Crystal record: ScTiZn4Al2 (P4/mmm)

This crystal was derived from ScTiCu4Al2 (P4/mmm) by replacing Cu by Zn.

Structure relaxed by r2SCAN in a DFT program. Relaxed separately: the hybrid HSE06, PBEsol and the machine-learned potential PET-OMat-S.

Computing times, on virtual CPUs of a shared Intel Xeon server
Method | k-points | One run
r2SCAN | 9×9×6 | 1.8 min on 2 CPUs
PBEsol | 9×9×6 | 1.6 min on 1 CPU
r2SCAN+rVV10 | 9×9×6 | 2 min on 1 CPU
HSE06 | 7×7×5 | 2.5 min on 6 CPUs
PET-OMat-S | n/a | under 1 s on 1 CPU
PBEsol+DMFT (w2dynamics) | 8×8×6 | not given
One run is the wall time to compute the 8-atom cell from scratch, at fixed geometry with those k-points, plus any analysis of its bands, orbitals and charges, which differs between methods. DMFT's k-points and times are for primitive cells, which can have fewer atoms, and one run covers its bands and all the iterations of its loop.

A machine-learned potential finds that this structure, once disturbed, distorts and gains at least 110 meV per atom. r2SCAN tends to overstate a metal's moments. HSE06 tends to make a metal's bands too wide and its moments too large, so a GGA is often nearer to measurement. The density of states is a broadened average over interpolated bands, and can be 20% or more from the value at the Fermi level itself. The spins were started parallel, and another order may lie lower.

Property | Method and value
Formation energy (eV/atom) | r2SCAN gives −0.201, HSE06 gives −0.163, PBEsol gives −0.185, PET-OMat-S gives −0.168
Spin moment per atom (μB) | r2SCAN gives 0.13, HSE06 gives 0.13, PBEsol gives 0.05
Volume per atom (Å³) | r2SCAN gives 15.53, HSE06 gives 15.98, PBEsol gives 15.25, PET-OMat-S gives 16.07
Density of states at E_F (states/eV per atom) | r2SCAN gives 0.43, HSE06 gives 0.28, PBEsol gives 0.65
Highest phonon at Γ (cm⁻¹) | PBEsol gives 291, PET-OMat-S gives 271

It has no band gap in r2SCAN. It has none in HSE06 either. Dynamical mean-field theory (PBEsol+DMFT in w2dynamics; U = 3.7 eV and J = 0.57 eV on Ti d) describes the paramagnet at 600 K. Such results depend on U and J. The paramagnet is a Fermi liquid. It has a mass enhancement of 1.3 and no large unscreened d moment.

At 0 K, PBEsol finds almost no stiffness against one strain.

The crystal is tetragonal (P4/mmm). Its primitive cell in fractional coordinates:
a, b, c = 4.494, 4.494, 6.153 Å; α, β, γ = 90°, 90°, 90°
Al 0 0 0.5
Al 0.5 0.5 0
Sc 0 0 0
Ti 0.5 0.5 0.5
Zn 0 0.5 0.2609
Zn 0 0.5 0.7391
Zn 0.5 0 0.2609
Zn 0.5 0 0.7391